Relaxed structures: Mg2AsSb3

In Mg2AsSb3, a fraction x of the As atoms was replaced by Nb. Every composition used one cell of 12 atoms with 2 of these sites, and the atoms and the lattice relaxed.

Mg2AsSb3 (Cmc21), relaxed in LDA (SIESTA):
{"group": "Cmc2_1", "cell": {"a": 13.744, "b": 7.647, "c": 7.245}, "sites": [["As", "4a", 0, 0.3606, 0.9719], ["Mg", "8b", 0.1691, 0.1381, 0.4728], ["Sb", "4a", 0, 0.3128, 0.5997], ["Sb", "8b", 0.1581, 0.2072, 0.0946]]}

Mg2NbSb3 (Cmcm), relaxed in r2SCAN (VASP):
{"group": "Cmcm", "cell": {"a": 14.065, "b": 7.236, "c": 5.807}, "sites": [["Mg", "8e", 0.1737, 0.5, 0], ["Nb", "4c", 0, 0.3427, 0.75], ["Sb", "4c", 0, 0.2746, 0.25], ["Sb", "8g", 0.1585, 0.1257, 0.75]]}

Mg2NbSb3 (Cmcm), relaxed in LDA (SIESTA):
{"group": "Cmcm", "cell": {"a": 14.066, "b": 7.047, "c": 5.665}, "sites": [["Mg", "8e", 0.1708, 0.5, 0], ["Nb", "4c", 0, 0.3444, 0.75], ["Sb", "4c", 0, 0.2608, 0.25], ["Sb", "8g", 0.1565, 0.1135, 0.75]]}
